Relaxed structures from a DFT study of interstitial C in As2Se3 (C2/m)

They can include metastable forms and reference structures, such as a clean host or a free molecule. Learned potentials proposed many of the starting structures, and made any amorphous part.

A periodic cell (As20CSe30, charge +2), relaxed in r2SCAN+rVV10:
51
Lattice="-0.8078 0 9.4708 6.8407 -9.333 0.0162 6.8407 9.333 0.0162" pbc="T T T"
Se 5.093 -1.891 0.136
Se 5.032 -5.652 0.301
Se 11.87 0.025 0.298
Se 4.962 1.86 0.32
Se 5.068 5.598 0.318
As 2.76 -1.984 1.129
As 2.662 1.893 1.242
As 9.505 -0.007 1.319
As 9.557 3.68 1.34
As 9.534 -3.663 1.392
Se 7.12 -3.64 2.67
Se 7.118 -0.007 2.702
Se 7.139 3.747 2.81
Se 7.436 7.644 2.852
Se 6.998 -7.311 3.042
Se 3.601 -3.774 3.145
Se 3.56 -0.162 3.095
Se 10.319 -1.846 3.207
Se 10.294 1.855 3.244
Se 3.472 3.766 3.201
C 1.842 -0.509 3.611
As 8.094 -5.399 4.147
As 8.066 -1.815 4.095
As 8.053 1.852 4.113
As 8.309 5.466 4.197
As 0.834 0.529 4.871
As 4.802 1.832 5.217
As 4.703 -5.636 5.337
As 4.808 -1.886 5.384
As 4.767 5.593 5.401
As 11.575 -0.011 5.483
Se 2.484 1.887 6.144
Se 2.554 -1.892 6.285
Se 9.294 3.727 6.259
Se 9.398 -3.713 6.351
Se 9.349 -0.033 6.358
Se 5.763 -3.745 6.714
Se 5.755 0.024 6.672
Se 5.71 3.64 6.695
Se 5.635 -7.366 6.843
Se 5.734 7.45 6.81
As 3.365 -3.799 8.107
As 3.344 -0.063 8.131
As 10.174 -1.831 8.177
As 10.122 1.828 8.238
As 3.38 3.855 8.271
Se 1.023 -0.054 9.124
Se 7.859 5.545 9.149
Se 7.838 -1.867 9.223
Se 7.832 -5.591 9.253
Se 7.781 1.852 9.268

A periodic cell (As20CSe30, charge +4), relaxed in r2SCAN+rVV10:
51
Lattice="-0.8078 0 9.4708 6.8407 -9.333 0.0162 6.8407 9.333 0.0162" pbc="T T T"
Se 4.851 -1.866 0.154
Se 8.282 -1.866 0.207
Se 5.026 -5.531 0.286
Se 11.944 0.065 0.311
Se 5.026 1.798 0.283
Se 5.104 5.535 0.292
As 2.484 -1.866 1.255
As 2.643 1.753 1.274
As 9.481 3.847 1.287
As 9.514 -3.963 1.476
As 9.514 0.23 1.476
C 7.48 -1.866 1.893
Se 6.987 7.467 2.556
Se 7.147 -3.482 2.728
Se 7.147 -0.251 2.731
Se 7.155 -7.48 2.783
Se 7.156 3.746 2.782
Se 3.413 -3.636 3.052
Se 3.418 -0.098 3.053
Se 10.462 1.965 3.189
Se 3.623 3.633 3.167
Se 10.511 -1.867 3.401
As 1.168 -0.09 3.972
As 8.002 5.689 3.989
As 8.377 -5.958 4.372
As 8.376 2.225 4.375
As 8.58 -1.866 4.764
As 4.871 -5.547 5.292
As 4.782 -1.867 5.33
As 11.607 0.022 5.282
As 4.873 1.815 5.289
As 4.773 5.583 5.273
Se 2.49 1.843 6.041
Se 9.328 3.76 6.059
Se 2.524 -1.868 6.249
Se 9.404 -3.765 6.25
Se 9.402 0.033 6.25
Se 5.735 -7.367 6.665
Se 5.741 -3.708 6.71
Se 5.748 -0.025 6.705
Se 5.74 3.632 6.664
Se 5.608 7.469 6.856
As 3.236 -3.668 8.103
As 3.233 -0.07 8.099
As 10.434 -1.869 8.286
As 10.276 1.93 8.317
As 3.436 3.666 8.297
Se 0.917 0.074 9.079
Se 7.755 5.526 9.097
Se 7.887 -5.565 9.251
Se 7.883 1.829 9.251

A periodic cell (As20CSe30), relaxed in r2SCAN+rVV10:
51
Lattice="-0.8078 0 9.4708 6.8407 -9.333 0.0162 6.8407 9.333 0.0162" pbc="T T T"
C 2.626 0 0.061
Se 5.01 -5.643 0.34
Se 11.768 0 0.347
Se 5.011 5.643 0.339
Se 5.256 -1.908 0.379
Se 5.257 1.912 0.378
As 2.923 -1.696 1.234
As 2.924 1.697 1.234
As 9.563 -3.792 1.349
As 9.442 0.002 1.262
As 9.563 3.798 1.353
Se 7.141 -7.52 2.638
Se 7.136 7.522 2.641
Se 7.048 -3.815 2.757
Se 6.994 0 2.786
Se 7.044 3.816 2.756
Se 10.216 -1.891 3.209
Se 10.214 1.89 3.207
Se 3.492 -3.708 3.28
Se 3.493 3.708 3.283
Se 3.476 -0.001 3.434
As 8.05 -5.686 4.067
As 7.991 -1.9 4.101
As 1.171 0.001 4.06
As 7.988 1.897 4.1
As 8.048 5.686 4.064
As 4.615 -5.552 5.247
As 4.613 5.552 5.246
As 11.595 0.001 5.387
As 4.812 -1.866 5.458
As 4.807 1.867 5.455
Se 9.356 0.001 6.289
Se 9.293 -3.812 6.375
Se 9.294 3.813 6.376
Se 2.623 -1.788 6.483
Se 2.62 1.789 6.485
Se 5.686 -7.415 6.676
Se 5.769 -3.813 6.687
Se 5.767 3.811 6.686
Se 5.685 7.417 6.677
Se 5.815 0.001 6.86
As 3.361 -3.727 8.126
As 3.363 3.726 8.126
As 10.171 -1.896 8.174
As 10.171 1.895 8.175
Se 0.362 0.002 8.432
As 3.611 0.001 8.396
Se 7.931 -5.803 9.208
Se 7.826 -1.924 9.198
Se 7.826 1.921 9.199
Se 7.93 5.801 9.206

A periodic cell (As20CSe30, atomic moments summing to 1.3 μB), relaxed in r2SCAN+rVV10:
51
Lattice="-0.8078 0 9.4708 6.8407 -9.333 0.0162 6.8407 9.333 0.0162" pbc="T T T"
C 2.598 -0.001 0.06
Se 5.014 -5.618 0.353
Se 5.191 -1.902 0.364
Se 11.71 -0.001 0.422
Se 5.191 1.904 0.364
Se 5.014 5.62 0.352
As 2.872 -1.683 1.257
As 9.393 0.003 1.264
As 2.872 1.687 1.256
As 9.564 -3.778 1.365
As 9.565 3.781 1.366
Se 7.141 -7.515 2.635
Se 7.139 7.513 2.636
Se 7.036 -3.804 2.739
Se 7.036 3.804 2.739
Se 6.946 0.001 2.783
Se 10.189 -1.863 3.184
Se 10.188 1.863 3.184
Se 3.467 -3.745 3.273
Se 3.487 0.001 3.337
Se 3.468 3.745 3.272
As 1.171 -0.001 4.04
As 8.041 -5.664 4.071
As 7.964 -1.889 4.082
As 7.962 1.887 4.082
As 8.039 5.663 4.072
As 4.69 -5.55 5.292
As 4.691 5.551 5.293
As 11.7 0.001 5.425
As 4.845 -1.851 5.47
As 4.844 1.853 5.471
Se 9.452 0.001 6.29
Se 9.355 -3.775 6.356
Se 2.626 -1.828 6.41
Se 2.625 1.829 6.41
Se 9.355 3.775 6.357
Se 5.798 -7.414 6.697
Se 5.797 -3.791 6.698
Se 5.797 3.792 6.701
Se 5.799 7.414 6.697
Se 5.907 0.001 6.777
As 3.341 -3.72 8.15
As 10.178 -1.896 8.195
As 10.178 1.896 8.196
As 3.342 3.718 8.15
As 3.489 0 8.367
Se 0.178 0 8.637
Se 7.911 -5.754 9.196
Se 7.843 -1.929 9.151
Se 7.842 1.929 9.15
Se 7.912 5.753 9.196

A periodic cell (As20CSe30, charge -2), relaxed in r2SCAN+rVV10:
51
Lattice="-0.8078 0 9.4708 6.8407 -9.333 0.0162 6.8407 9.333 0.0162" pbc="T T T"
Se 5.041 -5.547 0.251
Se 5.045 -1.923 0.252
Se 5.093 1.77 0.342
Se 5.064 5.604 0.305
Se 11.933 0.098 0.359
As 2.703 -1.901 1.248
As 9.62 -3.721 1.345
As 9.539 3.758 1.252
As 9.403 0.066 1.379
As 2.557 1.797 1.355
Se 7.105 -7.557 2.624
Se 7.106 0.087 2.628
Se 7.103 3.792 2.619
Se 7.108 7.409 2.62
Se 7.294 -3.732 2.88
Se 10.562 -1.776 3.016
Se 3.728 3.647 3.012
Se 3.488 -3.736 3.146
Se 3.393 -0.041 3.249
Se 10.228 1.911 3.252
As 1.089 0.001 3.976
As 7.928 1.866 3.992
As 8.067 5.598 4.03
As 8.567 -5.308 4.34
As 8.571 -2.16 4.342
As 4.687 5.582 4.842
C 9.557 -3.738 5.203
As 4.681 -5.636 5.323
As 4.668 -1.832 5.315
As 11.625 0.014 5.402
As 4.773 1.849 5.379
Se 2.484 -1.857 6.268
Se 9.399 -0.006 6.314
Se 2.551 1.872 6.302
Se 9.332 3.723 6.279
Se 5.582 3.874 6.54
Se 5.575 7.33 6.554
Se 5.801 -7.444 6.696
Se 5.603 -3.732 6.683
Se 5.799 -0.024 6.687
Se 8.888 -3.731 6.986
As 3.276 -3.731 7.994
As 10.157 -1.824 8.231
As 3.309 3.686 8.218
As 3.452 0.036 8.255
As 10.287 1.827 8.271
Se 1.058 -0.029 9.118
Se 7.895 1.897 9.126
Se 7.794 5.607 9.164
Se 7.821 -5.664 9.303
Se 7.815 -1.813 9.311

A periodic cell (As20CSe30, charge -1, atomic moments summing to 0.7 μB), relaxed in r2SCAN+rVV10:
51
Lattice="-0.8078 0 9.4708 6.8407 -9.333 0.0162 6.8407 9.333 0.0162" pbc="T T T"
Se 5.065 -5.567 0.24
Se 5.068 -1.897 0.231
Se 11.939 0.038 0.3
Se 5.109 1.822 0.276
Se 5.048 5.601 0.339
As 2.726 -1.901 1.232
As 9.564 3.765 1.254
As 9.62 -3.731 1.376
As 9.374 0.077 1.371
As 2.533 1.787 1.353
Se 7.124 -7.583 2.594
Se 7.113 0.111 2.599
Se 7.126 3.806 2.623
Se 7.131 7.396 2.626
Se 7.27 -3.732 2.872
Se 10.533 -1.789 3.027
Se 3.694 3.656 3.009
Se 3.528 -3.734 3.14
Se 3.416 -0.049 3.261
Se 10.24 1.914 3.272
As 1.111 -0.02 3.975
As 7.938 1.882 3.992
As 8.115 5.599 4.035
As 8.528 -5.314 4.337
As 8.526 -2.153 4.338
As 4.605 5.599 4.927
C 9.472 -3.736 5.24
As 4.733 -5.649 5.312
As 4.711 -1.812 5.294
As 11.604 0.001 5.393
As 4.762 1.866 5.364
Se 2.533 -1.854 6.269
Se 9.387 -0.023 6.335
Se 2.55 1.893 6.319
Se 9.388 3.72 6.281
Se 5.545 3.902 6.567
Se 5.554 7.301 6.568
Se 5.813 -7.475 6.682
Se 5.634 -3.728 6.712
Se 5.803 0.007 6.668
Se 8.784 -3.743 7.005
As 3.315 -3.731 7.99
As 3.453 0.032 8.22
As 10.297 1.831 8.245
As 10.122 -1.81 8.264
As 3.291 3.671 8.251
Se 1.066 -0.05 9.1
Se 7.908 1.916 9.121
Se 7.821 5.603 9.152
Se 7.808 -5.692 9.314
Se 7.803 -1.786 9.314

A periodic cell (As20CSe30, charge +1, atomic moments summing to 0.6 μB), relaxed in r2SCAN+rVV10:
51
Lattice="-0.8078 0 9.4708 6.8407 -9.333 0.0162 6.8407 9.333 0.0162" pbc="T T T"
Se 5.133 -1.879 0.169
Se 5.064 -5.655 0.309
Se 11.877 -0.002 0.317
Se 5.051 5.592 0.314
Se 4.965 1.876 0.371
As 2.819 -1.985 1.163
As 9.532 0.018 1.31
As 2.687 1.879 1.32
As 9.589 3.68 1.318
As 9.529 -3.662 1.372
Se 7.103 -3.607 2.673
Se 7.099 0.011 2.708
Se 7.11 3.746 2.724
Se 7.409 7.584 2.774
Se 6.971 -7.228 2.996
Se 3.53 -0.167 3.104
Se 3.546 -3.794 3.212
Se 10.315 -1.838 3.21
Se 10.271 1.851 3.245
Se 3.454 3.767 3.193
C 1.774 -0.544 3.594
As 8.066 -5.369 4.139
As 8.065 -1.794 4.097
As 8.025 1.876 4.091
As 8.165 5.511 4.103
As 0.781 0.537 4.778
As 4.757 1.808 5.205
As 4.733 -5.625 5.389
As 4.823 -1.869 5.368
As 4.792 5.581 5.415
As 11.619 -0.022 5.514
Se 2.43 1.839 6.133
Se 9.412 -3.72 6.341
Se 2.6 -1.9 6.331
Se 9.353 3.716 6.337
Se 9.37 -0.014 6.365
Se 5.79 -3.766 6.707
Se 5.758 0.073 6.654
Se 5.706 3.619 6.662
Se 5.767 7.431 6.814
Se 5.666 -7.427 6.889
As 3.389 -3.788 8.096
As 10.175 -1.823 8.179
As 3.347 -0.082 8.163
As 10.151 1.857 8.212
As 3.348 3.826 8.287
Se 7.896 5.545 9.146
Se 7.851 -1.855 9.202
Se 1.044 -0.092 9.164
Se 7.85 -5.579 9.252
Se 7.794 1.868 9.257

A periodic cell (As20CSe30, charge +4), relaxed in r2SCAN+rVV10:
51
Lattice="-0.8078 0 9.4708 6.8407 -9.333 0.0162 6.8407 9.333 0.0162" pbc="T T T"
Se 4.799 -5.564 0.247
Se 5.035 5.544 0.324
Se 4.939 -1.776 0.427
Se 12.103 0.027 0.402
Se 4.994 1.877 0.361
As 9.662 0.171 1.238
As 9.515 -3.801 1.269
As 2.574 -1.705 1.351
As 2.619 1.907 1.421
As 9.38 3.978 1.445
Se 7.085 0.033 2.54
Se 7.026 -7.366 2.735
Se 7.049 -3.589 2.732
Se 6.913 3.798 2.664
Se 6.949 7.581 2.728
Se 3.264 -3.71 3.235
Se 3.343 0.029 3.243
Se 10.18 1.992 3.186
Se 10.343 -1.818 3.338
Se 3.372 3.784 3.282
As 7.952 -1.726 4.049
As 7.923 1.909 3.975
As 7.967 -5.507 4.101
As 1.12 0.086 4.13
As 7.829 5.671 4.072
As 11.512 -0.417 4.974
As 4.785 5.417 5.401
As 4.823 -1.787 5.48
As 4.84 1.843 5.476
As 4.871 -5.408 5.614
Se 2.535 -1.838 6.287
Se 9.495 0.046 6.313
Se 2.582 1.879 6.331
Se 9.388 -3.73 6.385
Se 5.794 7.375 6.502
Se 9.452 3.675 6.629
Se 5.994 -7.233 6.847
Se 5.773 -3.565 6.921
Se 5.78 0.024 6.875
Se 5.749 3.677 6.893
As 10.917 1.215 7.878
As 10.173 -2.129 8.142
As 3.228 -3.434 8.248
As 3.318 0.106 8.227
As 3.36 3.644 8.225
C 9.812 2.745 8.368
Se 8.1 1.96 8.989
Se 7.942 -1.867 9.168
Se 0.962 0.125 9.229
Se 7.738 5.776 9.198
Se 7.793 -5.543 9.277

A periodic cell (As20CSe30, charge +3, atomic moments summing to 0.5 μB), relaxed in r2SCAN+rVV10:
51
Lattice="-0.8078 0 9.4708 6.8407 -9.333 0.0162 6.8407 9.333 0.0162" pbc="T T T"
Se 4.895 -1.863 0.149
Se 8.279 -1.866 0.177
Se 5.026 -5.575 0.259
Se 11.931 0.031 0.312
Se 5.029 1.845 0.262
Se 5.089 5.575 0.295
As 2.554 -1.865 1.247
As 2.652 1.777 1.271
As 9.49 3.821 1.288
As 9.52 -3.919 1.475
As 9.521 0.186 1.475
C 7.378 -1.868 1.828
Se 7.029 7.466 2.587
Se 7.17 -7.475 2.782
Se 7.179 -3.504 2.758
Se 7.175 -0.232 2.756
Se 7.169 3.738 2.783
Se 3.45 -3.666 3.074
Se 3.452 -0.066 3.079
Se 10.44 1.941 3.176
Se 3.601 3.656 3.157
Se 10.496 -1.866 3.35
As 1.202 -0.079 3.986
As 8.041 5.676 4.002
As 8.362 -5.891 4.341
As 8.36 2.153 4.341
As 8.522 -1.868 4.657
As 4.837 -5.559 5.323
As 4.778 -1.871 5.322
As 11.6 0.01 5.311
As 4.839 1.83 5.319
As 4.759 5.591 5.295
Se 2.5 1.845 6.121
Se 9.338 3.752 6.139
Se 9.382 -3.769 6.224
Se 9.382 0.04 6.221
Se 2.529 -1.865 6.26
Se 5.728 -7.392 6.685
Se 5.741 -3.704 6.719
Se 5.735 -0.032 6.711
Se 5.731 3.664 6.681
Se 5.612 7.465 6.857
As 3.261 -3.694 8.089
As 3.257 -0.041 8.089
As 10.402 -1.865 8.318
As 10.242 1.921 8.28
As 3.404 3.675 8.264
Se 0.945 0.05 9.094
Se 7.787 5.552 9.112
Se 7.877 -5.566 9.252
Se 7.874 1.829 9.253

A periodic cell (As20CSe30, charge +3, atomic moments summing to 0.6 μB), relaxed in r2SCAN+rVV10:
51
Lattice="-0.8078 0 9.4708 6.8407 -9.333 0.0162 6.8407 9.333 0.0162" pbc="T T T"
Se 5.036 5.558 0.244
Se 5.037 -5.611 0.276
Se 4.992 -1.823 0.317
Se 12.029 -0.085 0.257
Se 5.035 1.87 0.327
C 6.816 8.796 1.005
As 9.538 3.66 1.221
As 9.489 -3.688 1.25
As 2.684 -1.918 1.411
As 9.514 -0.08 1.41
As 2.724 1.981 1.445
Se 7.186 -0.05 2.576
Se 7.066 3.602 2.614
Se 6.933 7.796 2.58
Se 7.099 -3.699 2.67
Se 7.158 -7.342 2.837
Se 3.321 -3.734 3.244
Se 10.292 -1.878 3.192
Se 3.506 0.019 3.173
Se 10.298 1.858 3.228
Se 3.512 3.768 3.206
As 8.047 1.816 4.02
As 7.913 5.399 4.001
As 8.074 -5.478 4.134
As 8.054 -1.893 4.074
As 1.392 0.26 4.261
As 11.613 0.003 5.331
As 4.694 1.933 5.313
As 4.853 -5.604 5.366
As 4.705 -1.968 5.355
As 4.865 5.59 5.379
Se 2.438 1.906 6.163
Se 9.429 -3.701 6.27
Se 2.535 -1.928 6.313
Se 9.425 -0.006 6.309
Se 9.395 3.722 6.335
Se 5.808 -7.45 6.674
Se 5.788 -3.741 6.714
Se 5.748 3.666 6.703
Se 5.777 7.455 6.732
Se 5.557 0.009 6.865
As 10.206 -1.982 8.026
As 10.151 2.021 7.996
As 3.447 -0.089 8.11
As 3.348 -3.742 8.196
As 3.374 3.712 8.28
Se 7.883 1.87 9.125
Se 7.856 -5.604 9.228
Se 7.872 -1.871 9.171
Se 7.873 5.586 9.196
Se 0.651 -0.04 9.407

A periodic cell (As20CSe30, charge +2), relaxed in r2SCAN+rVV10:
51
Lattice="-0.8078 0 9.4708 6.8407 -9.333 0.0162 6.8407 9.333 0.0162" pbc="T T T"
Se 5.15 -5.546 0.278
Se 5.154 -1.9 0.266
Se 11.876 0.017 0.365
Se 5.027 1.861 0.351
Se 4.766 5.593 0.679
As 8.227 -3.732 0.807
As 2.778 -1.911 1.344
As 9.453 0.103 1.347
As 2.646 1.751 1.313
As 9.603 3.779 1.376
C 10.01 -3.746 1.835
Se 7.209 3.74 2.721
Se 7.217 7.473 2.741
Se 7.092 -7.45 2.775
Se 7.117 -0.033 2.771
Se 10.243 -2.103 2.962
Se 3.386 3.951 2.966
Se 3.549 -3.728 3.25
Se 3.49 0.162 3.185
Se 10.299 1.713 3.226
Se 6.906 -3.746 3.342
As 1.249 0.026 4.087
As 8.04 1.815 4.082
As 8.161 5.593 4.136
As 8.138 -5.634 4.274
As 8.234 -1.97 4.373
As 4.866 -5.626 5.444
As 5.032 5.62 5.449
As 4.894 -1.823 5.454
As 11.905 -0.035 5.508
As 5.061 1.932 5.501
Se 9.556 -3.719 6.174
Se 2.67 -1.802 6.265
Se 2.798 1.931 6.338
Se 9.497 3.687 6.299
Se 9.64 -0.053 6.361
Se 5.905 -7.494 6.825
Se 5.807 -3.729 6.821
Se 5.903 0.05 6.844
Se 6.006 3.802 6.823
Se 6.021 7.437 6.814
As 3.434 -3.743 8.163
As 10.264 -1.779 8.234
As 3.439 -0.043 8.205
As 10.293 1.9 8.257
As 3.417 3.661 8.258
Se 7.861 -5.709 8.881
Se 7.871 -1.745 8.89
Se 1.065 -0.081 9.189
Se 7.903 1.951 9.22
Se 7.897 5.601 9.316

A periodic cell (As20CSe30, charge +2), relaxed in r2SCAN+rVV10:
51
Lattice="-0.8078 0 9.4708 6.8407 -9.333 0.0162 6.8407 9.333 0.0162" pbc="T T T"
Se 5.063 -1.801 0.244
Se 11.848 -0.047 0.223
Se 5.025 -5.652 0.295
Se 5.006 1.873 0.348
Se 4.983 5.558 0.279
As 2.668 -1.89 1.277
As 9.488 -0.015 1.304
As 2.632 1.888 1.262
As 9.469 -3.721 1.406
As 9.554 3.735 1.38
Se 6.987 -7.462 2.72
Se 7.073 -3.696 2.718
Se 7.166 0 2.711
Se 7.12 3.775 2.733
Se 7.132 7.489 2.724
Se 3.404 3.741 3.127
Se 3.482 -3.682 3.189
Se 10.299 -1.918 3.172
Se 3.776 0.067 3.244
Se 10.316 1.876 3.244
As 8.02 -5.588 4.072
As 8.088 -1.86 4.139
As 8.066 1.891 4.092
As 8.109 5.603 4.128
As 0.576 0.025 4.278
C 2.482 0.377 4.484
As 5.175 1.88 5.347
As 4.722 -5.646 5.361
As 4.891 -1.895 5.445
As 11.483 -0.011 5.443
As 4.718 5.594 5.381
Se 2.697 1.696 5.84
Se 9.332 -3.797 6.256
Se 2.627 -1.887 6.307
Se 9.26 -0.019 6.33
Se 9.352 3.769 6.315
Se 5.683 -7.479 6.741
Se 5.767 -3.779 6.759
Se 5.877 0.018 6.772
Se 5.747 3.73 6.813
Se 5.664 7.436 6.758
As 3.347 -3.785 8.147
As 10.055 -1.84 8.123
As 3.357 -0.07 8.216
As 10.138 1.848 8.236
As 3.358 3.758 8.307
Se 1.015 -0.037 9.114
Se 7.792 -5.668 9.219
Se 7.766 -1.838 9.238
Se 7.858 5.612 9.222
Se 7.809 1.889 9.278

A periodic cell (As20CSe30), relaxed in r2SCAN+rVV10:
51
Lattice="-0.8078 0 9.4708 6.8407 -9.333 0.0162 6.8407 9.333 0.0162" pbc="T T T"
Se 11.912 0.072 0.276
Se 5.063 5.535 0.265
Se 4.886 -5.55 0.355
Se 4.705 -1.863 0.441
Se 4.876 1.821 0.36
As 9.514 -3.845 1.144
As 9.521 0.117 1.137
As 2.447 -1.865 1.245
As 2.535 1.947 1.294
As 9.385 3.651 1.308
Se 7.129 -3.605 2.819
Se 7.135 -0.121 2.817
Se 6.981 3.61 2.841
Se 6.972 -7.343 2.852
Se 10.441 -1.863 2.94
Se 3.257 -3.694 3.105
Se 3.253 -0.028 3.104
Se 10.271 1.874 3.112
Se 3.426 3.728 3.095
Se 6.707 7.462 3.061
As 8.067 -5.497 4.089
As 8.071 1.771 4.088
As 8.268 -1.862 4.208
C 11.883 -1.872 4.203
As 1.187 0.217 4.253
As 8.031 5.385 4.267
As 4.816 -1.86 5.392
As 12.041 -0.234 5.385
As 5.192 5.813 5.362
As 4.998 -5.54 5.539
As 5 1.82 5.544
Se 9.744 -3.704 6.116
Se 9.753 -0.028 6.116
Se 2.531 -1.861 6.2
Se 2.667 1.859 6.208
Se 9.507 3.749 6.223
Se 5.779 -3.604 6.832
Se 5.778 -0.117 6.837
Se 6.063 7.451 6.973
Se 5.888 -7.14 7.127
Se 5.887 3.417 7.137
As 10.22 -1.869 8.023
As 3.16 -3.759 8.14
As 3.156 0.029 8.139
As 10.42 1.91 8.193
As 3.568 3.692 8.183
Se 7.939 -1.862 8.97
Se 7.754 -5.533 9.136
Se 0.871 0.069 9.053
Se 7.752 1.806 9.141
Se 7.718 5.532 9.072

A periodic cell (As20CSe30, charge -1, atomic moments summing to 0.7 μB), relaxed in r2SCAN+rVV10:
51
Lattice="-0.8078 0 9.4708 6.8407 -9.333 0.0162 6.8407 9.333 0.0162" pbc="T T T"
C 2.62 0 0.074
Se 5.011 -5.64 0.348
Se 5.012 5.643 0.346
Se 5.225 -1.919 0.378
Se 11.711 0.001 0.402
Se 5.226 1.921 0.376
As 2.888 -1.679 1.25
As 9.404 0.002 1.241
As 2.887 1.682 1.249
As 9.566 -3.803 1.353
As 9.566 3.808 1.354
Se 7.133 -7.517 2.662
Se 7.036 -3.826 2.748
Se 7.034 3.828 2.748
Se 7.132 7.517 2.662
Se 6.935 0.002 2.811
Se 10.187 -1.875 3.197
Se 10.187 1.874 3.196
Se 3.484 -3.736 3.252
Se 3.487 3.737 3.253
Se 3.474 -0.002 3.429
As 8.062 -5.672 4.071
As 7.963 -1.895 4.092
As 1.173 0.001 4.075
As 7.963 1.894 4.092
As 8.059 5.673 4.071
As 4.65 -5.567 5.259
As 4.65 5.566 5.261
As 11.666 0 5.383
As 4.861 -1.85 5.477
As 4.86 1.85 5.476
Se 9.414 0.002 6.249
Se 9.32 -3.789 6.364
Se 2.645 -1.821 6.434
Se 2.645 1.821 6.435
Se 9.321 3.788 6.365
Se 5.752 -7.417 6.675
Se 5.785 -3.821 6.703
Se 5.784 3.819 6.703
Se 5.752 7.418 6.677
Se 5.94 0 6.779
As 3.354 -3.702 8.133
As 3.355 3.699 8.133
As 10.169 -1.904 8.179
As 10.169 1.903 8.179
As 3.513 0 8.416
Se 0.213 0.002 8.584
Se 7.921 -5.805 9.192
Se 7.831 -1.936 9.154
Se 7.832 1.933 9.152
Se 7.922 5.805 9.192

A periodic cell (As20CSe30, charge -1, atomic moments summing to 0.6 μB), relaxed in r2SCAN+rVV10:
51
Lattice="-0.8078 0 9.4708 6.8407 -9.333 0.0162 6.8407 9.333 0.0162" pbc="T T T"
Se 5.038 5.445 0.139
Se 4.911 1.794 0.296
Se 4.934 -5.662 0.359
Se 5.003 -1.888 0.355
Se 11.803 -0.041 0.377
As 9.469 -3.917 1.251
As 9.508 -0.031 1.331
As 2.55 1.897 1.286
As 9.417 3.695 1.286
As 2.688 -1.879 1.419
Se 6.998 3.699 2.678
Se 7.096 7.429 2.712
Se 7.162 -3.724 2.803
Se 7.023 -0.067 2.793
Se 7.079 -7.526 2.921
Se 3.432 -3.803 3.141
Se 10.169 1.864 3.14
Se 10.328 -1.785 3.194
Se 3.497 -0.08 3.229
Se 3.47 3.666 3.16
As 8.044 5.564 4.017
As 7.943 1.85 4.077
As 8.119 -5.641 4.154
As 8.118 -1.859 4.152
As 1.317 -0.064 4.205
As 4.923 5.994 5.193
As 11.596 0.179 5.392
As 4.986 -5.577 5.51
As 4.846 -1.934 5.484
As 4.805 1.789 5.638
Se 9.645 -3.775 6.199
Se 2.462 1.674 6.209
Se 9.556 3.701 6.248
Se 2.574 -1.995 6.28
Se 9.364 0.035 6.297
Se 6.35 4.361 6.507
Se 5.825 7.715 6.657
Se 5.83 -7.458 6.858
Se 5.881 -3.748 6.873
Se 5.762 -0.171 6.896
C 5.065 3.154 6.968
As 3.472 3.596 7.998
As 10.153 -1.955 8.193
As 3.232 -0.087 8.232
As 10.107 1.846 8.194
As 3.303 -3.769 8.26
Se 7.855 -1.988 9.124
Se 7.774 1.829 9.138
Se 0.922 -0.052 9.207
Se 7.82 5.622 9.187
Se 7.551 -5.66 9.406

A periodic cell (As20CSe30, charge -2), relaxed in r2SCAN+rVV10:
51
Lattice="-0.8078 0 9.4708 6.8407 -9.333 0.0162 6.8407 9.333 0.0162" pbc="T T T"
Se 5.202 -1.88 0.185
Se 4.916 -5.689 0.32
Se 4.883 1.947 0.276
Se 11.632 -0.126 0.421
Se 4.748 5.647 0.493
As 2.487 1.911 1.236
As 9.395 3.606 1.236
As 9.259 -3.576 1.458
As 2.873 -1.904 1.482
As 9.211 -0.242 1.496
C 9.496 -1.934 2.736
Se 6.833 0.082 2.695
Se 7.422 7.425 2.677
Se 7.057 -7.562 2.81
Se 7.029 3.771 2.766
Se 6.843 -3.852 2.916
Se 3.334 3.831 3.105
Se 3.542 0.069 3.24
Se 10.131 1.669 3.181
Se 3.545 -3.867 3.283
Se 11.286 -1.85 3.385
As 8.053 -1.979 4.083
As 1.342 0.019 4.147
As 7.879 1.806 4.055
As 8.021 -5.604 4.2
As 8.171 5.511 4.161
As 4.801 5.645 5.238
As 4.815 -1.898 5.373
As 11.674 -0.055 5.386
As 4.955 -5.763 5.566
As 4.937 1.973 5.557
Se 9.326 -3.656 5.953
Se 9.411 -0.057 6.242
Se 2.592 -1.906 6.301
Se 2.613 1.894 6.26
Se 9.485 3.649 6.303
Se 5.787 7.409 6.698
Se 5.809 -3.764 6.769
Se 5.789 -0.03 6.759
Se 5.824 3.657 7.03
Se 5.859 -7.461 7.062
As 3.353 -3.768 8.204
As 3.332 -0.082 8.193
As 10.082 1.784 8.219
As 10.036 -1.854 8.264
As 3.214 3.716 8.256
Se 7.69 -1.884 9.022
Se 7.647 -5.758 9.101
Se 7.7 1.918 9.112
Se 1.028 -0.169 9.26
Se 7.889 5.646 9.274

A periodic cell (As20CSe30, charge +2), relaxed in r2SCAN+rVV10:
51
Lattice="-0.8078 0 9.4708 6.8407 -9.333 0.0162 6.8407 9.333 0.0162" pbc="T T T"
Se 4.931 -5.592 0.275
Se 4.972 5.65 0.289
Se 5.011 -1.757 0.44
Se 5.029 1.9 0.412
Se 12.08 0.076 0.515
As 9.197 -3.782 1.315
As 9.724 0.262 1.276
As 2.649 -1.721 1.363
As 9.463 3.987 1.403
As 2.689 1.917 1.473
Se 6.871 -3.936 2.399
Se 6.949 3.857 2.585
Se 7.04 0.18 2.698
Se 6.981 7.548 2.711
Se 7.016 -7.503 2.762
Se 10.238 2.01 3.18
Se 3.301 -3.769 3.271
Se 10.283 -1.831 3.309
Se 3.373 0.012 3.282
Se 3.281 3.78 3.308
As 7.798 -5.521 3.993
As 7.964 2.013 4.006
As 7.828 5.643 4.036
As 7.967 -1.558 4.171
As 1.114 0.03 4.163
As 11.204 -0.311 4.964
As 4.773 5.486 5.435
As 4.867 -1.792 5.483
As 4.854 1.922 5.456
As 5.064 -5.488 5.691
Se 8.945 -0.142 5.918
Se 2.605 -1.862 6.338
Se 2.616 1.897 6.337
Se 9.358 -3.779 6.417
Se 5.645 7.493 6.457
Se 9.618 3.608 6.63
Se 5.812 0.074 6.836
Se 5.854 -3.54 6.95
Se 5.817 3.732 6.866
Se 6.122 -7.212 6.996
As 10.945 1.069 7.801
As 10.026 -2.124 8.173
As 3.321 0.143 8.195
As 3.354 -3.459 8.294
As 3.399 3.741 8.299
C 9.981 2.68 8.365
Se 8.222 1.959 8.951
Se 7.795 -1.876 9.216
Se 1.013 0.078 9.22
Se 7.841 5.767 9.192
Se 7.85 -5.577 9.255
